TiMo2CN2 (P-6m2)

This crystal was built from TiW2CN2 (P-6m2; itself made from WN by substitution) by replacing W by Mo.

We optimised the atoms and lattice with plane-wave PBEsol, keeping the symmetry. For comparison we relaxed it with the machine-learned potential SevenNet-0.

Computing times, on virtual CPUs of a shared Intel Xeon (Granite Rapids) server
Method | k-points | One run
PBEsol | 15×15×5 | 28 s on 1 CPU
r2SCAN | 15×15×5 | 21 s on 1 CPU
HSE06 | 9×9×3 | 2.4 min on 1 CPU
SevenNet-0 | n/a | under 1 s on 1 CPU
One run is the wall time to compute the 6-atom cell from scratch, at fixed geometry with those k-points, plus any analysis of its bands, orbitals and charges, which differs between methods.

The formation energy's elemental references include diamond-cubic C. The plasma energy is the unscreened one, from the bands' slopes on the Fermi surface, which was sampled on a fine grid of its own, and not on the k-mesh. It is not the plasmon's energy, which is shifted by transitions between bands. Among metals that have been measured, Drude fits to optical data mostly come within 10% of such values for simple and noble metals. They are up to about 40% lower for transition metals and their compounds, and lower still for strongly correlated ones. The mean over directions is a root mean square, and can be far from the value in any one direction: here the values in the basal plane and along c differ by a factor of up to 2.3. The resistivity is only the part that phonons cause in a perfect, ordered crystal, by the Boltzmann equation with harmonic phonons and no thermal expansion. In tests, half of 39 compounds measured 1.2 to 2 times PBEsol's, in part from their defects. A third measured more, carbides often several times as much, and a few somewhat less. The mean over directions is the inverse of the mean conductivity, and is near a polycrystal's value.

The crystal is hexagonal (P-6m2). Its primitive cell in JSON:
{"lattice_angstrom": [[2.86, 0.0, 0.0], [-1.43, 2.4769, 0.0], [0.0, 0.0, 8.3096]], "species": ["C", "N", "N", "Ti", "Mo", "Mo"], "fractional": [[0.6667, 0.3333, 0.0], [0.6667, 0.3333, 0.668], [0.6667, 0.3333, 0.332], [0.0, 0.0, 0.5], [0.0, 0.0, 0.8314], [0.0, 0.0, 0.1686]]}

Formation energy (eV/atom): PBEsol gives −0.907, SevenNet-0 gives −0.639
Volume per atom (Å³): PBEsol gives 9.81, SevenNet-0 gives 10.35
Resistivity from phonons at 300 K (mean over directions), in μΩ cm: PBEsol gives 27.0
Drude plasma energy (mean over directions), in eV: PBEsol gives 2.83

It has no band gap in PBEsol, and the states at the Fermi level are mainly Ti d and Mo d.

At 0 K, PBEsol finds no imaginary vibration in a supercell of 108 atoms.